Relaxed structures from a DFT study of interstitial Cl in HfSiO4 (I41/amd)

They can include metastable forms and reference structures, such as a clean host or a free molecule. Learned potentials proposed many of the starting structures, and made any amorphous part.

A periodic cell (ClHf16O64Si16, charge -1), relaxed in r2SCAN:
97
Lattice="6.5812 -6.5812 5.9708 6.5812 6.5812 5.9708 -6.5812 -6.5812 5.9708" pbc="T T T"
O 0.676 0.647 1.004
O 1.187 -1.661 2.643
O -1.237 -2.306 2.8
Si -0.028 -1.782 3.74
Hf 3.29 1.625 3.716
O 3.308 -2.867 4.143
O 3.287 -0.444 4.128
O -0.088 -0.485 4.753
O 0.146 -2.901 4.907
Hf 0.018 -4.957 5.23
Si 3.295 -1.65 5.221
O -4.391 -4.792 5.511
O -2.02 -4.925 5.646
O 2.079 -4.882 5.574
O 2.076 1.604 5.634
O 4.507 1.643 5.636
O 4.503 -4.995 5.676
O 2.09 -1.622 6.312
O 4.515 -1.633 6.295
Si -3.274 -4.934 6.687
Si 3.23 -4.932 6.715
Hf 0.008 -1.659 6.71
Hf 6.581 -1.643 6.71
Si 3.286 1.624 6.71
Hf 6.638 4.902 6.708
O 0.013 -6.156 7.143
O 6.534 -3.674 7.117
O 6.58 0.415 7.12
O 6.669 2.817 7.072
O 0.023 -3.721 7.168
O -3.245 -6.164 7.759
O 2.865 -6.092 7.792
O -3.31 -3.735 7.787
O 3.312 -3.704 7.785
O 3.32 0.412 7.791
O 3.231 2.825 7.801
Cl 5.264 -6.635 7.969
Hf 3.313 -8.264 8.222
Hf -3.287 -8.233 8.204
Si 0.011 -4.943 8.228
Si 6.648 -4.91 8.186
Hf 3.3 -1.639 8.215
Si 6.604 1.636 8.196
O 1.218 -8.251 8.615
O -1.217 -8.23 8.62
O -1.22 -1.658 8.625
O 7.799 -1.653 8.616
O 1.219 -1.616 8.63
O 5.366 -1.626 8.648
O -1.223 -4.954 9.288
O 1.192 -4.882 9.345
O 7.813 -4.936 9.333
O 5.396 1.591 9.284
O 7.824 1.635 9.264
O 5.442 -4.605 9.372
Si 0.004 -8.234 9.692
Hf 3.285 -4.905 9.707
Si -0.003 -1.641 9.704
Si 6.596 -1.648 9.712
Hf 9.894 1.626 9.714
Hf 3.32 1.669 9.683
O 3.206 -9.424 10.102
O 3.331 -6.999 10.111
O 9.841 -2.892 10.078
O 3.276 -2.849 10.109
O 9.886 -0.464 10.13
O 3.297 -0.415 10.13
O 0.003 -9.441 10.773
O 0.008 -7.012 10.765
O 0.023 -2.865 10.771
O 6.653 -2.826 10.831
O -0.032 -0.443 10.809
O 6.617 -0.427 10.786
Hf 0.092 -11.507 11.2
Si 3.286 -8.222 11.187
Hf 0.01 -4.939 11.192
Hf 6.577 -4.926 11.165
Si 9.878 -1.706 11.188
Si 3.316 -1.641 11.193
O 2.096 -4.956 11.602
O 4.512 -4.944 11.611
O 11.094 -1.852 12.241
O 4.506 -8.278 12.263
O 2.075 -8.197 12.273
O 2.11 -1.689 12.277
O 4.535 -1.655 12.262
O 8.676 -1.675 12.279
Si 3.303 -4.949 12.694
Hf 6.613 -1.653 12.694
O 6.568 -6.171 13.08
O 6.582 -3.735 13.103
O 3.305 -6.169 13.77
O 3.307 -3.729 13.769
Hf 3.289 -8.244 14.172
Si 6.577 -4.962 14.17
O 7.8 -4.987 15.241
O 5.367 -4.956 15.257

A periodic cell (ClHf16O64Si16, charge +1), relaxed in r2SCAN:
97
Lattice="6.5812 -6.5812 5.9708 6.5812 6.5812 5.9708 -6.5812 -6.5812 5.9708" pbc="T T T"
O 1.172 -1.924 2.66
O -1.237 -1.691 2.654
Si -0.022 -1.696 3.739
Hf 3.295 1.697 3.805
O 3.229 -0.436 4.075
O 3.321 -2.878 4.16
O 0.017 -0.419 4.75
O -0.029 -2.864 4.862
Hf 0.039 -4.927 5.22
Si 3.273 -1.625 5.207
O -4.428 -4.735 5.54
O 2.103 -4.941 5.63
O -2.007 -4.802 5.565
O 4.484 1.615 5.633
O 4.545 -4.976 5.659
O 2.067 1.63 5.657
O 2.064 -1.63 6.295
O 4.497 -1.608 6.281
Si -3.195 -4.76 6.626
Si 3.309 -4.94 6.721
Hf -0.006 -1.644 6.724
Hf 6.571 -1.64 6.709
Si 3.279 1.631 6.733
Hf 6.539 4.78 6.729
O -0.025 -6.14 7.131
O 6.561 -3.733 7.1
O 6.599 0.391 7.128
O 6.518 2.783 7.095
O 0.003 -3.706 7.158
O 6.527 -6.179 7.335
Cl -4.713 -6.269 7.564
O -2.88 -6.102 7.679
O 3.286 -6.148 7.806
O -3.291 -3.7 7.832
O 3.281 -3.71 7.772
O 3.293 0.423 7.815
O 3.29 2.86 7.791
Hf -3.276 -8.392 8.212
Hf 3.276 -8.218 8.226
Si -0.019 -4.929 8.217
Hf 3.278 -1.652 8.209
Si 6.589 1.598 8.21
Si 6.503 -4.788 8.312
O -1.232 -8.255 8.621
O 1.202 -8.215 8.62
O 5.359 -1.652 8.615
O 7.789 -1.662 8.643
O 1.209 -1.631 8.643
O -1.222 -1.6 8.654
O -1.23 -4.918 9.311
O 1.194 -4.945 9.298
O 5.281 -4.864 9.329
O 5.379 1.619 9.275
O 7.811 1.64 9.28
O 7.7 -4.682 9.415
Si -0.011 -8.227 9.691
Hf 3.245 -4.936 9.71
Si -0.001 -1.622 9.732
Si 6.562 -1.637 9.714
Hf 9.877 1.616 9.719
Hf 3.312 1.665 9.675
O 3.3 -9.409 10.082
O 3.274 -6.994 10.127
O 3.305 -2.872 10.066
O 9.88 -2.856 10.148
O 9.862 -0.433 10.131
O 3.266 -0.423 10.182
O -0.013 -9.444 10.765
O -0.02 -7.017 10.772
O -0.055 -2.874 10.779
O 6.519 -2.821 10.832
O 6.568 -0.41 10.782
O 0.051 -0.431 10.864
Hf 0.011 -11.478 11.137
Si 3.283 -8.218 11.194
Hf -0.008 -4.962 11.182
Hf 6.549 -4.915 11.227
Si 3.273 -1.705 11.189
Si 9.859 -1.637 11.218
O 4.483 -4.953 11.623
O 2.05 -4.94 11.625
O 2.057 -1.925 12.244
O 2.062 -8.241 12.272
O 4.495 -8.23 12.284
O 4.476 -1.701 12.289
O 8.64 -1.638 12.283
O 11.08 -1.64 12.289
Si 3.274 -4.979 12.691
Hf 6.562 -1.638 12.687
O 6.567 -6.155 13.09
O 6.572 -3.721 13.112
O 3.266 -6.182 13.776
O 3.327 -3.792 13.806
Hf 3.283 -8.209 14.197
Si 6.578 -4.948 14.174
O 7.794 -4.95 15.248
O 5.375 -4.96 15.274

A periodic cell (ClHf16O64Si16, charge +3), relaxed in r2SCAN:
97
Lattice="6.5812 -6.5812 5.9708 6.5812 6.5812 5.9708 -6.5812 -6.5812 5.9708" pbc="T T T"
O 1.082 0.702 2.217
O -1.225 -1.841 2.646
O 1.198 -1.811 2.608
Si -0.003 -1.734 3.705
Hf 3.388 1.642 3.722
O 3.314 -2.873 4.147
O 3.255 -0.441 4.122
O -0.002 -0.447 4.717
O 0.017 -2.884 4.843
Hf -0.023 -4.905 5.246
Si 3.295 -1.65 5.223
O -4.561 -5.001 5.648
O -2.103 -4.925 5.622
O 2.063 -4.947 5.631
O 4.521 -4.948 5.633
O 2.045 1.601 5.558
O 4.486 1.629 5.616
O 2.067 -1.655 6.297
O 4.511 -1.629 6.314
Hf 6.632 -1.583 6.585
Si -3.314 -4.954 6.707
Si 3.279 -4.946 6.708
Hf 0.005 -1.673 6.717
Si 3.245 1.612 6.68
Hf 6.614 4.664 6.669
O -0.02 -6.138 7.145
O -0.01 -3.714 7.137
O 6.484 0.364 7.147
O 6.581 2.734 7.094
O 6.561 -3.584 7.168
Cl 6.155 -6.128 7.385
O -3.173 -6.167 7.798
O 3.296 -6.176 7.78
O -3.339 -3.74 7.796
O 3.289 -3.729 7.788
O 3.267 0.402 7.773
O 3.247 2.829 7.76
Hf -3.292 -8.265 8.212
Hf 3.303 -8.275 8.199
Si -0.005 -4.919 8.21
Hf 3.219 -1.665 8.197
Si 6.556 1.567 8.227
O -1.211 -8.232 8.611
O 1.219 -8.217 8.602
O -1.203 -1.643 8.623
O 1.209 -1.633 8.616
O 7.845 -1.458 8.554
O 5.461 -1.972 8.679
Si 6.222 -3.644 8.75
O 7.642 -4.798 9.156
O -1.205 -4.918 9.304
O 1.197 -4.947 9.288
O 5.349 1.605 9.299
O 7.77 1.579 9.297
O 5.25 -4.742 9.389
Si 0.008 -8.219 9.671
Hf 3.21 -4.97 9.73
Si 0.003 -1.625 9.709
Si 6.728 -1.496 9.689
Hf 3.282 1.624 9.681
Hf 9.848 1.629 9.696
O 3.269 -9.478 10.097
O 3.34 -7.04 10.085
O 3.226 -2.887 10.115
O 9.868 -2.873 10.09
O 3.36 -0.465 10.079
O 9.892 -0.438 10.122
O 6.795 -3.031 10.334
O 0.017 -9.426 10.748
O 0.002 -7.002 10.739
O 0.019 -2.89 10.755
O 0.004 -0.429 10.811
O 6.55 -0.464 10.854
Hf -0.002 -11.457 11.068
Si 3.322 -8.255 11.166
Hf -0.016 -4.97 11.176
Si 3.312 -1.667 11.183
Si 9.875 -1.663 11.185
Hf 6.513 -5.071 11.26
O 2.038 -4.995 11.622
O 4.479 -4.975 11.645
O 2.097 -8.227 12.23
O 4.553 -1.73 12.237
O 8.624 -1.685 12.231
O 4.53 -8.25 12.258
O 11.101 -1.68 12.27
O 2.091 -1.615 12.272
Si 3.255 -4.964 12.706
Hf 6.582 -1.59 12.781
O 6.578 -3.715 13.007
O 6.568 -6.162 13.086
O 3.29 -6.168 13.786
O 3.246 -3.736 13.767
Si 6.566 -4.909 14.132
Hf 3.345 -8.225 14.154
O 5.36 -4.897 15.222
O 7.779 -4.918 15.218

A periodic cell (ClHf16O64Si16, charge +3, atomic moments summing to 1.8 μB), relaxed in r2SCAN:
97
Lattice="6.5812 -6.5812 5.9708 6.5812 6.5812 5.9708 -6.5812 -6.5812 5.9708" pbc="T T T"
Cl 1.643 0.265 1.49
O -1.215 -1.699 2.64
O 1.215 -1.788 2.666
Si -0.033 -1.657 3.752
Hf 3.337 1.718 3.823
O 3.25 -0.42 4.06
O 3.333 -2.86 4.151
O 0.012 -2.854 4.828
O 0.001 -0.389 4.753
Hf 0.057 -4.932 5.209
Si 3.283 -1.604 5.204
O 4.527 -4.955 5.642
O 2.1 -4.932 5.629
O -4.454 -4.784 5.631
O -1.997 -4.808 5.564
O 2.075 1.649 5.629
O 4.501 1.652 5.638
O 2.068 -1.612 6.284
O 4.506 -1.589 6.275
Si -3.152 -4.743 6.637
Si 3.302 -4.925 6.722
Hf 0.006 -1.638 6.739
Hf 6.582 -1.613 6.708
Si 3.279 1.651 6.723
Hf 6.456 4.766 6.678
O -0.019 -6.136 7.117
O 0.005 -3.699 7.145
O 6.539 -3.713 7.075
O 6.6 0.415 7.117
O 6.572 2.815 7.108
O 6.392 -6.161 7.32
O -3.103 -6.166 7.601
O 3.308 -6.137 7.807
O 3.286 -3.701 7.78
O 3.289 0.44 7.802
O 3.289 2.876 7.787
O -3.248 -3.716 7.852
Hf -3.163 -8.398 8.247
Hf 3.267 -8.207 8.228
Si -0.012 -4.925 8.203
Hf 3.285 -1.64 8.185
Si 6.596 1.609 8.207
Si 6.443 -4.74 8.29
O -1.189 -8.22 8.617
O 1.225 -8.199 8.612
O 5.357 -1.652 8.618
O 7.795 -1.656 8.622
O -1.215 -1.59 8.65
O 1.223 -1.613 8.641
O -1.238 -4.955 9.282
O 1.19 -4.932 9.295
O 7.743 -4.781 9.298
O 5.38 1.634 9.264
O 7.814 1.655 9.28
O 5.287 -4.809 9.361
Hf 3.327 1.666 9.641
Si 0.027 -8.204 9.695
Hf 3.234 -4.933 9.716
Si 0.008 -1.604 9.72
Si 6.577 -1.634 9.698
Hf 9.867 1.619 9.717
O 3.283 -9.433 10.108
O 3.299 -7 10.12
O 3.28 -2.854 10.095
O 9.868 -2.843 10.137
O 9.865 -0.42 10.12
O 3.29 -0.389 10.173
O 0.004 -9.425 10.758
O 0.007 -7.001 10.776
O -0.043 -2.86 10.773
O 6.588 -2.85 10.788
O 6.575 -0.418 10.777
O 0.042 -0.421 10.866
Hf -0.049 -11.444 11.102
Si 3.295 -8.216 11.198
Hf 0.007 -4.963 11.177
Si 3.325 -1.658 11.171
Si 9.845 -1.623 11.201
Hf 6.543 -4.916 11.255
O 2.059 -4.928 11.616
O 4.492 -4.947 11.632
O 2.077 -8.238 12.275
O 4.515 -8.236 12.278
O 2.079 -1.793 12.258
O 4.508 -1.699 12.283
O 8.649 -1.619 12.284
O 11.062 -1.64 12.278
Si 3.276 -4.974 12.689
Hf 6.607 -1.626 12.671
O 6.584 -6.141 13.094
O 6.584 -3.704 13.109
O 3.271 -6.167 13.779
O 3.3 -3.766 13.788
Hf 3.291 -8.193 14.186
Si 6.593 -4.929 14.173
O 5.372 -4.929 15.258
O 7.797 -4.933 15.267

A periodic cell (ClHf16O64Si16, charge +5), relaxed in r2SCAN:
97
Lattice="6.5812 -6.5812 5.9708 6.5812 6.5812 5.9708 -6.5812 -6.5812 5.9708" pbc="T T T"
O -1.21 -1.85 2.619
O 1.213 -1.752 2.587
Si 0.033 -1.751 3.688
Hf 3.358 1.546 3.843
O 3.264 -2.893 4.125
O 3.249 -0.473 4.144
O -0.06 -0.275 4.439
O 0.043 -2.814 4.879
Hf 0.014 -4.941 5.215
Si 3.237 -1.693 5.212
O -4.547 -5.111 5.61
O 2.093 -4.957 5.622
O -2.08 -4.883 5.665
O 4.579 -4.886 5.669
O 2.105 1.598 5.67
O 4.524 1.575 5.659
O 4.464 -1.704 6.275
O 2.033 -1.626 6.301
Hf 6.494 -1.593 6.555
Si -3.325 -5.041 6.66
Si 3.308 -4.881 6.668
Si 3.315 1.588 6.749
Hf 6.594 4.723 6.684
Hf 0.023 -1.708 6.795
O 6.818 -3.666 7.002
O -0.02 -6.154 7.082
O 6.571 2.751 7.087
O 0.003 -3.728 7.155
O 6.624 0.359 7.151
O 6.37 -6.203 7.426
O 3.408 -6.166 7.734
O -3.674 -3.704 7.672
O -3.285 -6.128 7.841
O 3.205 -3.744 7.82
O 3.326 0.389 7.817
O 3.299 2.805 7.813
Hf 3.234 -8.359 8.176
Hf -3.285 -8.247 8.18
Si -0.052 -4.968 8.185
Si 7.888 -3.633 8.176
Hf 3.285 -1.64 8.214
Si 6.593 1.579 8.224
O -1.226 -8.216 8.566
O 1.212 -8.179 8.573
Cl 5.438 -6.104 8.553
O 5.386 -1.659 8.554
O -1.174 -1.62 8.643
O 7.81 -2.031 8.686
O 1.223 -1.615 8.658
O 5.302 -4.71 9.012
O 1.149 -5.012 9.287
O -1.259 -4.917 9.263
O 7.852 -4.707 9.35
O 5.386 1.637 9.31
O 7.818 1.646 9.278
Si -0.016 -8.206 9.627
Si 6.489 -1.673 9.718
Hf 3.307 1.619 9.701
Hf 9.878 1.658 9.677
Hf 3.08 -4.871 9.757
Si 0.028 -1.612 9.759
O 3.223 -9.444 10.127
O 3.358 -6.991 10.061
O 3.28 -2.858 10.115
O 9.952 -2.893 10.057
O 3.337 -0.438 10.098
O 9.87 -0.447 10.08
O -0.008 -9.423 10.691
O -0.06 -7.006 10.733
O 6.638 -0.435 10.72
O 0.026 -2.894 10.768
O 6.446 -2.883 10.788
O -0.012 -0.433 10.889
Hf 0.018 -11.457 11.071
Si 3.29 -8.198 11.183
Hf -0.018 -4.967 11.192
Si 9.893 -1.687 11.16
Si 3.292 -1.631 11.191
Hf 6.658 -4.875 11.269
O 4.522 -4.932 11.513
O 2.07 -4.925 11.609
O 8.661 -1.711 12.236
O 4.524 -8.227 12.279
O 2.076 -8.115 12.278
O 11.095 -1.691 12.266
O 2.067 -1.638 12.259
O 4.505 -1.616 12.262
Si 3.342 -4.909 12.645
Hf 6.568 -1.634 12.666
O 6.58 -6.173 13.023
O 6.612 -3.737 13.089
O 3.328 -6.116 13.745
O 3.34 -3.714 13.732
Si 6.592 -4.976 14.143
Hf 3.431 -8.085 14.162
O 5.381 -4.977 15.23
O 7.803 -4.972 15.226

A periodic cell (ClHf16O64Si16, atomic moments summing to 0.9 μB), relaxed in r2SCAN:
97
Lattice="6.5812 -6.5812 5.9708 6.5812 6.5812 5.9708 -6.5812 -6.5812 5.9708" pbc="T T T"
O 0.748 0.611 1.121
O 1.193 -1.668 2.64
O -1.226 -2.077 2.724
Si -0.014 -1.742 3.742
Hf 3.314 1.633 3.738
O 3.272 -2.848 4.123
O 3.289 -0.433 4.139
O -0.054 -0.453 4.746
O 0.079 -2.89 4.881
Hf -0.002 -4.952 5.227
Si 3.29 -1.648 5.221
O -2.045 -4.939 5.638
O 2.037 -4.879 5.594
O -4.44 -4.837 5.569
O 4.443 -4.844 5.589
O 4.52 1.637 5.65
O 2.086 1.607 5.653
O 4.513 -1.651 6.293
O 2.083 -1.639 6.314
Si -3.269 -4.931 6.705
Si 3.218 -4.888 6.69
Hf 0.008 -1.659 6.723
Hf 6.583 -1.647 6.711
Si 3.297 1.612 6.722
Hf 6.638 4.788 6.709
O 0.011 -6.159 7.141
O 6.547 -3.693 7.112
O 6.575 0.393 7.127
O 6.646 2.784 7.09
O 0.01 -3.72 7.166
Cl 5.305 -6.431 7.512
O -3.255 -6.158 7.777
O 2.973 -6.119 7.766
O -3.287 -3.726 7.789
O 3.304 -3.714 7.806
O 3.322 0.402 7.804
O 3.232 2.808 7.823
Hf 3.282 -8.311 8.212
Hf -3.286 -8.236 8.212
Si 0.016 -4.946 8.223
Si 6.674 -4.849 8.247
Hf 3.3 -1.645 8.219
Si 6.591 1.601 8.209
O 1.221 -8.255 8.624
O -1.216 -8.233 8.622
O 7.799 -1.661 8.618
O -1.216 -1.648 8.639
O 1.222 -1.619 8.644
O 5.366 -1.643 8.641
O -1.204 -4.954 9.298
O 1.214 -4.921 9.325
O 5.373 1.624 9.281
O 7.806 1.619 9.275
O 7.84 -4.862 9.366
O 5.444 -4.708 9.381
Si 0.002 -8.239 9.692
Hf 3.296 -4.916 9.723
Si 0 -1.637 9.718
Si 6.591 -1.648 9.711
Hf 3.307 1.641 9.701
Hf 9.875 1.642 9.704
O 3.249 -9.445 10.113
O 3.374 -7.018 10.075
O 3.293 -2.863 10.117
O 9.845 -2.887 10.077
O 3.288 -0.429 10.14
O 9.892 -0.452 10.158
O 0.007 -9.452 10.768
O 0.007 -7.025 10.77
O 0.033 -2.88 10.774
O 6.62 -2.833 10.826
O -0.027 -0.448 10.843
O 6.598 -0.425 10.781
Hf 0.052 -11.491 11.165
Si 3.305 -8.222 11.183
Hf 0.013 -4.968 11.187
Hf 6.59 -4.926 11.203
Si 3.313 -1.657 11.2
Si 9.866 -1.712 11.193
O 2.094 -4.971 11.604
O 4.512 -4.95 11.62
O 4.515 -8.253 12.272
O 2.081 -8.199 12.256
O 11.068 -1.913 12.26
O 2.101 -1.713 12.279
O 4.525 -1.651 12.275
O 8.658 -1.683 12.279
Si 3.301 -4.956 12.698
Hf 6.595 -1.652 12.689
O 6.581 -6.172 13.088
O 6.588 -3.733 13.113
O 3.298 -6.171 13.778
O 3.3 -3.735 13.77
Hf 3.293 -8.238 14.181
Si 6.58 -4.962 14.173
O 5.372 -4.962 15.259
O 7.791 -4.982 15.264

A periodic cell (ClHf16O64Si16, charge +2, atomic moments summing to 0.9 μB), relaxed in r2SCAN:
97
Lattice="6.5812 -6.5812 5.9708 6.5812 6.5812 5.9708 -6.5812 -6.5812 5.9708" pbc="T T T"
O 1.173 -1.925 2.658
O -1.244 -1.712 2.661
Si -0.021 -1.712 3.741
Hf 3.34 1.717 3.833
O 3.236 -0.429 4.071
O 3.324 -2.875 4.166
O 0.015 -0.424 4.744
O -0.019 -2.873 4.867
Hf 0.048 -4.938 5.214
Si 3.274 -1.617 5.212
O 2.104 -4.941 5.636
O -4.432 -4.773 5.557
O -1.994 -4.787 5.559
O 2.069 1.637 5.638
O 4.491 1.635 5.642
O 4.543 -4.975 5.66
O 2.064 -1.624 6.297
O 4.498 -1.599 6.282
Si -3.179 -4.731 6.608
Si 3.309 -4.934 6.727
Hf -0.007 -1.658 6.729
Hf 6.573 -1.637 6.707
Si 3.272 1.641 6.731
Hf 6.487 4.77 6.738
O -0.028 -6.149 7.128
O 6.547 -3.74 7.083
O 6.604 0.391 7.125
O 6.539 2.783 7.099
O 0.008 -3.714 7.161
O 6.506 -6.204 7.348
Cl -4.747 -6.27 7.597
O -2.95 -6.128 7.623
O 3.295 -6.142 7.814
O -3.274 -3.713 7.842
O 3.286 -3.707 7.785
O 3.284 0.431 7.807
O 3.28 2.868 7.789
Hf 3.266 -8.213 8.236
Si -0.013 -4.939 8.214
Hf 3.278 -1.643 8.199
Si 6.593 1.593 8.212
Hf -3.252 -8.406 8.25
Si 6.46 -4.793 8.281
O -1.227 -8.248 8.624
O 1.201 -8.214 8.615
O 5.356 -1.668 8.617
O 7.791 -1.671 8.633
O 1.213 -1.624 8.648
O -1.222 -1.611 8.658
O -1.231 -4.94 9.304
O 1.191 -4.948 9.303
O 5.289 -4.852 9.344
O 7.731 -4.753 9.333
O 5.379 1.617 9.269
O 7.813 1.63 9.286
Si -0.004 -8.224 9.694
Hf 3.235 -4.933 9.718
Si 6.568 -1.652 9.706
Si 0 -1.621 9.735
Hf 9.871 1.613 9.726
Hf 3.315 1.677 9.663
O 3.286 -9.411 10.09
O 3.275 -6.989 10.131
O 3.27 -2.859 10.102
O 9.859 -0.43 10.128
O 9.874 -2.851 10.151
O 3.296 -0.4 10.165
O -0.009 -9.442 10.763
O -0.013 -7.015 10.775
O -0.038 -2.87 10.791
O 6.564 -2.867 10.797
O 6.563 -0.437 10.787
O 0.031 -0.429 10.866
Hf -0.001 -11.474 11.115
Si 3.283 -8.215 11.196
Hf 0.003 -4.969 11.191
Hf 6.538 -4.948 11.247
Si 3.303 -1.659 11.18
Si 9.848 -1.628 11.217
O 4.487 -4.958 11.629
O 2.055 -4.929 11.626
O 2.066 -8.246 12.277
O 4.497 -8.233 12.285
O 2.057 -1.757 12.261
O 4.483 -1.709 12.293
O 8.637 -1.632 12.286
O 11.065 -1.636 12.292
Si 3.275 -4.981 12.693
Hf 6.579 -1.646 12.685
O 6.568 -6.16 13.089
O 6.569 -3.726 13.106
O 3.268 -6.178 13.78
O 3.307 -3.781 13.795
Hf 3.285 -8.202 14.192
Si 6.576 -4.949 14.171
O 7.791 -4.95 15.248
O 5.367 -4.954 15.266

A periodic cell (ClHf16O64Si16, charge +4, atomic moments summing to 0.9 μB), relaxed in r2SCAN:
97
Lattice="6.5812 -6.5812 5.9708 6.5812 6.5812 5.9708 -6.5812 -6.5812 5.9708" pbc="T T T"
O -1.201 -1.819 2.634
O 1.208 -1.678 2.609
Si 0.03 -1.721 3.727
Hf 3.366 1.544 3.852
O 3.271 -2.89 4.114
O 3.268 -0.471 4.15
O -0.006 -0.416 4.728
O 0.039 -2.882 4.837
Hf 0.005 -4.947 5.211
Si 3.252 -1.698 5.209
O -4.551 -5.103 5.614
O 2.074 -4.941 5.594
O -2.09 -4.891 5.66
O 4.541 -4.917 5.688
O 2.105 1.603 5.675
O 4.527 1.582 5.665
O 2.058 -1.656 6.302
O 4.477 -1.699 6.272
Hf 6.497 -1.583 6.56
Si -3.329 -5.045 6.661
Si 3.258 -4.917 6.686
Hf 0.026 -1.667 6.714
Hf 6.595 4.752 6.683
Si 3.313 1.603 6.755
O 6.823 -3.64 7.017
O -0.018 -6.153 7.092
O -0.005 -3.715 7.133
O 6.619 0.373 7.137
O 6.579 2.772 7.09
O 6.489 -6.14 7.212
O -3.671 -3.707 7.678
O 3.225 -6.166 7.759
O -3.277 -6.133 7.84
O 3.203 -3.74 7.804
O 3.313 0.394 7.816
O 3.302 2.823 7.814
Hf 3.247 -8.311 8.186
Hf -3.291 -8.249 8.177
Si -0.048 -4.945 8.175
Si 7.893 -3.637 8.192
Hf 3.28 -1.653 8.21
Si 6.584 1.589 8.216
Cl 5.594 -6.037 8.439
O -1.231 -8.219 8.57
O 1.207 -8.203 8.578
O 5.393 -1.652 8.556
O -1.174 -1.625 8.619
O 1.229 -1.623 8.634
O 7.821 -2.039 8.709
O 5.343 -4.669 9.041
O 1.144 -4.976 9.29
O -1.258 -4.907 9.257
O 7.867 -4.738 9.345
O 5.375 1.623 9.297
O 7.814 1.629 9.261
Si -0.02 -8.215 9.631
Hf 3.107 -4.905 9.708
Si 6.486 -1.693 9.73
Si 0.032 -1.621 9.724
Hf 3.295 1.622 9.698
Hf 9.864 1.655 9.684
O 3.22 -9.448 10.13
O 3.357 -7.003 10.07
O 3.286 -2.873 10.108
O 9.966 -2.895 10.066
O 9.867 -0.45 10.08
O 3.326 -0.444 10.099
O -0.022 -9.424 10.707
O -0.055 -7.002 10.725
O 6.633 -0.45 10.727
O 0.017 -2.884 10.763
O 6.453 -2.904 10.796
O -0.006 -0.435 10.842
Hf -0.007 -11.474 11.111
Si 3.279 -8.207 11.186
Hf -0.006 -4.954 11.183
Si 9.891 -1.686 11.165
Si 3.292 -1.646 11.183
Hf 6.641 -4.929 11.281
O 4.521 -4.948 11.515
O 2.072 -4.94 11.592
O 8.656 -1.724 12.23
O 4.506 -8.249 12.279
O 2.067 -8.116 12.281
O 2.067 -1.65 12.257
O 11.094 -1.657 12.273
O 4.502 -1.623 12.26
Si 3.333 -4.916 12.636
Hf 6.572 -1.643 12.667
O 6.575 -6.157 13.08
O 6.594 -3.737 13.096
O 3.331 -6.12 13.742
O 3.323 -3.717 13.723
Hf 3.44 -8.091 14.163
Si 6.581 -4.952 14.175
O 5.367 -4.952 15.257
O 7.794 -4.946 15.251

A periodic cell (ClHf16O64Si16, charge -3), relaxed in r2SCAN:
97
Lattice="6.5812 -6.5812 5.9708 6.5812 6.5812 5.9708 -6.5812 -6.5812 5.9708" pbc="T T T"
O 0.58 0.554 0.993
O -1.214 -2.239 2.745
O 1.214 -1.662 2.677
Si -0.036 -1.743 3.729
Hf 3.301 1.617 3.72
O 3.321 -2.877 4.143
O 3.299 -0.453 4.136
O -0.073 -0.464 4.771
O 0.101 -2.882 4.892
Hf 0.022 -4.939 5.218
Si 3.298 -1.665 5.22
O 2.081 -4.862 5.546
O -4.4 -4.83 5.533
O -2.02 -4.926 5.641
O 2.087 1.602 5.633
O 4.518 1.606 5.629
O 4.499 -5.037 5.668
O 4.511 -1.663 6.303
O 2.086 -1.641 6.298
Si 3.22 -4.998 6.708
Si -3.265 -4.937 6.689
Hf 6.583 -1.659 6.717
Hf 0.007 -1.65 6.704
Si 3.302 1.596 6.707
Hf 6.609 5.006 6.769
O -0.01 -6.145 7.127
O 6.608 -3.696 7.1
O 6.587 0.399 7.141
O 6.657 2.82 7.067
O 0.031 -3.721 7.153
O 2.724 -6.175 7.694
O -3.251 -6.165 7.759
O -3.286 -3.735 7.782
O 3.303 -3.748 7.761
O 3.308 0.377 7.783
O 3.282 2.791 7.789
Hf -3.302 -8.238 8.187
Hf 3.293 -8.249 8.207
Cl 5.101 -6.443 8.206
Si 0.028 -4.94 8.226
Si 6.615 -4.926 8.204
Hf 3.307 -1.681 8.222
Si 6.604 1.648 8.181
O 1.172 -8.263 8.619
O -1.243 -8.237 8.626
O -1.217 -1.654 8.605
O 7.809 -1.666 8.629
O 1.217 -1.645 8.615
O 5.381 -1.631 8.649
O -1.22 -4.958 9.268
O 1.199 -4.885 9.341
O 7.845 -4.938 9.309
O 5.399 1.609 9.28
O 7.823 1.651 9.255
O 5.517 -4.376 9.444
Hf 3.384 -4.936 9.641
Si -0.024 -8.242 9.701
Si -0.003 -1.664 9.695
Si 6.607 -1.645 9.72
Hf 9.891 1.628 9.703
Hf 3.324 1.665 9.672
O 3.229 -9.452 10.119
O 3.256 -7.019 10.135
O 9.894 -2.886 10.091
O 3.282 -2.829 10.095
O 9.86 -0.46 10.117
O 3.305 -0.405 10.132
O -0.024 -2.883 10.745
O -0.018 -9.457 10.775
O -0.014 -7.026 10.778
O -0.011 -0.436 10.752
O 6.617 -0.401 10.769
O 6.718 -2.78 10.876
Hf 0.081 -11.541 11.22
Si 3.273 -8.235 11.187
Hf 0.042 -4.921 11.191
Hf 6.584 -4.882 11.16
Si 9.89 -1.688 11.193
Si 3.322 -1.641 11.19
O 2.081 -4.982 11.633
O 4.527 -4.975 11.626
O 4.558 -1.659 12.248
O 11.107 -1.701 12.246
O 4.503 -8.266 12.261
O 2.075 -8.233 12.289
O 2.134 -1.682 12.283
O 8.675 -1.732 12.261
Si 3.299 -4.965 12.684
Hf 6.627 -1.64 12.707
O 6.588 -6.175 13.097
O 6.577 -3.738 13.107
O 3.307 -6.18 13.773
O 3.32 -3.746 13.763
Hf 3.293 -8.25 14.173
Si 6.584 -4.96 14.176
O 7.808 -4.966 15.243
O 5.368 -4.956 15.254
